Relaxed structures: CdSn3Se4

Films of CdSn3Se4 with (10-10) faces were cut to different thicknesses. Each has the bulk's composition, and bare surfaces. Indices refer to the conventional cell of the ordered crystal (R-3m). On the cubic axes of the simpler crystal in which Cd and Sn aren't told apart, (10-10) is of the type {211}. The in-plane lattice was held at the bulk's, and all atoms relaxed.

The (10-10) surface of CdSn3Se4 (R-3m), 3.6 Å film, relaxed in r2SCAN:
24
Lattice="4.2122 0 0 0 40.9566 0 0 0 15.4083" pbc="T T F"
Sn 0 17.637 5.911
Se 2.106 19.64 6.119
Sn 2.106 2.683 6.232
Sn 2.106 23.449 6.841
Sn 2.106 34.263 6.776
Se 0 32.309 6.918
Se 2.106 28.996 7.152
Se 2.106 4.847 7.616
Se 2.106 16.575 7.619
Se 0 1.325 7.725
Sn 0 6.826 7.704
Se 0 12.327 7.683
Cd 2.106 14.079 7.736
Cd 0 27.304 7.704
Cd 2.106 40.53 7.672
Se 2.106 8.805 7.792
Se 2.106 38.034 7.789
Se 2.106 25.613 8.257
Se 0 22.3 8.491
Sn 2.106 20.346 8.632
Sn 2.106 31.159 8.567
Sn 2.106 10.97 9.176
Se 2.106 34.968 9.289
Sn 0 36.972 9.497

The (10-10) surface of CdSn3Se4 (R-3m), 4.8 Å film, relaxed in r2SCAN:
32
Lattice="4.2122 0 0 0 40.9566 0 0 0 16.6124" pbc="T T F"
Se 2.106 38.29 5.213
Sn 2.106 3.292 6.416
Se 2.106 20.64 6.449
Se 0 1.397 6.49
Sn 0 37.198 6.645
Sn 2.106 34.338 6.707
Se 2.106 7.452 6.995
Sn 0 18.928 7.052
Cd 2.106 39.987 7.209
Sn 2.106 25.773 7.394
Se 0 23.899 7.511
Se 0 32.675 7.504
Sn 0 5.777 7.628
Cd 2.106 12.802 7.593
Se 2.106 15.524 7.978
Se 2.106 29.081 8.009
Se 0 11.78 8.635
Se 0 39.18 8.604
Cd 0 14.502 9.02
Sn 2.106 21.527 8.984
Se 2.106 3.405 9.102
Se 2.106 35.586 9.108
Sn 0 1.532 9.219
Cd 0 28.274 9.403
Sn 2.106 8.376 9.56
Se 0 19.852 9.618
Sn 0 33.923 9.906
Sn 2.106 31.063 9.967
Se 2.106 25.907 10.123
Se 0 6.664 10.163
Sn 0 24.012 10.196
Se 0 29.971 11.399

The (10-10) surface of CdSn3Se4 (R-3m), 4.8 Å film, relaxed in PBEsol:
32
Lattice="4.1699 0 0 0 40.3761 0 0 0 16.6124" pbc="T T F"
Se 2.085 37.67 5.415
Se 0 1.169 6.538
Sn 2.085 3.093 6.456
Se 2.085 20.366 6.608
Se 2.085 7.007 6.748
Sn 2.085 33.907 6.729
Sn 0 36.598 6.872
Sn 0 18.726 7.419
Sn 2.085 25.554 7.36
Cd 2.085 39.402 7.355
Se 0 23.643 7.482
Se 0 32.185 7.466
Sn 0 5.41 7.58
Cd 2.085 12.639 7.616
Se 2.085 28.696 7.805
Se 2.085 15.353 7.99
Se 0 11.564 8.622
Se 0 38.598 8.807
Cd 0 14.279 8.997
Sn 2.085 21.507 9.033
Se 2.085 3.275 9.131
Se 2.085 35.109 9.146
Sn 2.085 8.192 9.194
Sn 0 1.364 9.252
Cd 0 27.892 9.258
Sn 2.085 30.696 9.74
Se 0 19.91 9.864
Sn 0 33.387 9.884
Se 0 6.552 10.005
Se 2.085 25.749 10.075
Sn 0 23.824 10.156
Se 0 29.624 11.198

The (10-10) surface of CdSn3Se4 (R-3m), 6.0 Å film, relaxed in r2SCAN:
40
Lattice="4.2122 0 0 0 40.9566 0 0 0 17.8166" pbc="T T F"
Sn 2.106 23.456 6.108
Se 2.106 8.099 6.273
Sn 0 38.408 6.523
Se 2.106 40.238 6.465
Sn 2.106 33.355 6.694
Se 2.106 18.432 6.816
Se 2.106 29.6 6.767
Se 2.106 25.812 7.139
Sn 0 6.758 7.306
Cd 0 28.175 7.389
Se 2.106 35.764 7.544
Se 0 12.886 7.602
Se 0 22.219 7.595
Sn 2.106 4.087 7.837
Sn 0 17.101 7.931
Cd 2.106 14.316 8.172
Sn 2.106 10.392 8.402
Se 0 32.378 8.392
Se 0 2.356 8.561
Cd 2.106 0 8.908
Sn 2.106 20.478 8.908
Se 0 38.6 9.256
Se 0 8.578 9.425
Sn 2.106 30.564 9.415
Cd 2.106 26.641 9.645
Sn 0 23.855 9.886
Sn 2.106 36.869 9.979
Se 0 18.737 10.221
Se 0 28.071 10.215
Se 2.106 5.192 10.272
Cd 0 12.782 10.428
Sn 0 34.199 10.511
Se 2.106 15.144 10.678
Se 2.106 22.525 11
Sn 2.106 7.602 11.122
Se 2.106 11.357 11.05
Sn 0 2.548 11.294
Se 2.106 0.719 11.351
Se 2.106 32.857 11.543
Sn 2.106 17.501 11.709
